Relaxed structures: Hf2CN

One point defect at a time was put into Hf2CN: C-on-N antisite; Hf vacancy; N interstitial. The perfect cell has 28 atoms. Its lattice was held, and the atoms relaxed.

A neutral C-on-N antisite in Hf2CN (R-3m), 28-atom cell, relaxed in PBEsol (VASP):
{"group": "R-3", "cell": {"a": 8.515, "c": 15.77}, "sites": [["C", "3a", 0, 0, 0], ["C", "3b", 0, 0, 0.5], ["C", "18f", 0.0485, 0.8099, 0.1669], ["Hf", "6c", 0, 0, 0.2488], ["Hf", "18f", 0.0478, 0.8096, 0.4177], ["Hf", "18f", 0.0482, 0.8104, 0.9163], ["N", "18f", 0.0466, 0.8101, 0.6668]]}

A neutral Hf vacancy in Hf2CN (R-3m), 28-atom cell, relaxed in PBEsol (VASP):
{"group": "R3", "cell": {"a": 8.515, "c": 15.77}, "sites": [["C", "3a", 0, 0, 0.2154], ["C", "9b", 0.0456, 0.8083, 0.8807], ["C", "9b", 0.1344, 0.4171, 0.2166], ["Hf", "3a", 0, 0, 0.9636], ["Hf", "9b", 0.0479, 0.8145, 0.6266], ["Hf", "9b", 0.0503, 0.8068, 0.1322], ["Hf", "9b", 0.1393, 0.4221, 0.465], ["Hf", "9b", 0.1484, 0.433, 0.9677], ["N", "3a", 0, 0, 0.7123], ["N", "9b", 0.0503, 0.7975, 0.377], ["N", "9b", 0.14, 0.4293, 0.7153]]}

A neutral N interstitial in Hf2CN (R-3m), 28-atom cell, relaxed in PBEsol (VASP):
{"group": "R3", "cell": {"a": 8.515, "c": 15.77}, "sites": [["C", "3a", 0, 0, 0.3569], ["C", "9b", 0.0474, 0.811, 0.0254], ["C", "9b", 0.1449, 0.4325, 0.3564], ["Hf", "3a", 0, 0, 0.1082], ["Hf", "3a", 0, 0, 0.6016], ["Hf", "9b", 0.044, 0.8087, 0.7738], ["Hf", "9b", 0.0462, 0.8059, 0.2757], ["Hf", "9b", 0.1273, 0.4101, 0.1077], ["Hf", "9b", 0.1457, 0.4292, 0.6092], ["N", "3a", 0, 0, 0.4473], ["N", "3a", 0, 0, 0.8581], ["N", "9b", 0.0512, 0.7906, 0.5295], ["N", "9b", 0.1446, 0.4289, 0.859]]}
